Relaxed structures: MgZnO2

Films of MgZnO2 with (11-20) faces were cut to different thicknesses. Each has the bulk's composition, and bare surfaces. Indices refer to the conventional cell of the ordered crystal (R3m). On the cubic axes of the simpler crystal in which Mg and Zn aren't told apart, (11-20) is of the type {110}. The in-plane lattice was held at the bulk's, and all atoms relaxed.

The (11-20) surface of MgZnO2 (R3m), 4.9 Å film, relaxed in PBEsol (VASP):
12
Lattice="5.5589 0 0 -1.8818 5.2765 0 0 0 16.2343" pbc="T T F"
O 4.602 0.728 6.531
O 0.804 3.325 6.499
Mg 4.622 2.605 6.613
Zn 1.106 5.135 6.72
Mg -0.001 0.046 8.117
O 1.836 0.697 8.117
Zn 1.76 2.657 8.117
O 3.619 3.355 8.117
Zn 1.106 5.135 9.514
Mg 4.622 2.605 9.622
O 4.602 0.728 9.704
O 0.804 3.325 9.735

The (11-20) surface of MgZnO2 (R3m), 6.5 Å film, relaxed in PBEsol (VASP):
16
Lattice="5.5589 0 0 -1.8818 5.2765 0 0 0 17.8515" pbc="T T F"
O 0.839 3.327 6.478
O 4.578 0.714 6.55
Mg -0.89 2.586 6.612
Zn 1.07 5.143 6.797
Zn 1.822 2.656 8.03
Mg 5.527 0.019 8.098
O 3.673 3.332 8.098
O 1.81 0.691 8.151
O 0.869 3.329 9.701
Zn 2.763 0.018 9.822
O 4.614 0.694 9.753
Mg 4.586 2.657 9.753
Zn 2.011 2.505 11.054
Mg -1.831 5.224 11.239
O 3.637 3.353 11.301
O 1.78 0.689 11.373

The (11-20) surface of MgZnO2 (R3m), 8.1 Å film, relaxed in PBEsol (VASP):
20
Lattice="5.5589 0 0 -1.8818 5.2765 0 0 0 19.4686" pbc="T T F"
O 4.597 0.709 6.534
O 0.831 3.315 6.5
Mg -0.901 2.582 6.616
Zn 1.096 5.129 6.766
Mg 5.549 0.019 8.09
O 1.831 0.687 8.125
Zn 1.8 2.659 8.081
O 3.659 3.331 8.101
Zn 2.8 0.02 9.734
O 4.652 0.684 9.734
Mg 4.553 2.652 9.734
O 0.865 3.314 9.734
O 1.831 0.687 11.344
Mg 5.549 0.019 11.379
Zn 1.8 2.659 11.388
O 3.659 3.331 11.368
Zn 1.096 5.129 12.702
O 4.597 0.709 12.935
Mg -0.901 2.582 12.853
O 0.831 3.315 12.969

The (11-20) surface of MgZnO2 (R3m), 9.7 Å film, relaxed in PBEsol (VASP):
24
Lattice="5.5589 0 0 -1.8818 5.2765 0 0 0 21.0858" pbc="T T F"
O 4.592 0.706 6.54
O 0.84 3.314 6.491
Mg -0.891 2.578 6.608
Zn 1.09 5.128 6.785
Mg 5.544 0.014 8.093
O 1.826 0.681 8.142
Zn 1.817 2.65 8.06
O 3.671 3.327 8.094
O 4.639 0.681 9.735
Mg 4.574 2.649 9.728
O 0.88 3.314 9.716
Zn 2.783 0.022 9.777
Zn 1.842 2.66 11.309
Mg 5.515 0.011 11.358
O 1.821 0.676 11.37
O 3.698 3.319 11.351
O 0.885 3.319 12.944
Zn 2.757 0.012 13.026
O 4.612 0.689 12.991
Mg 4.603 2.652 12.993
Zn 2.031 2.49 14.3
O 3.651 3.344 14.546
Mg -1.832 5.216 14.478
O 1.781 0.676 14.595
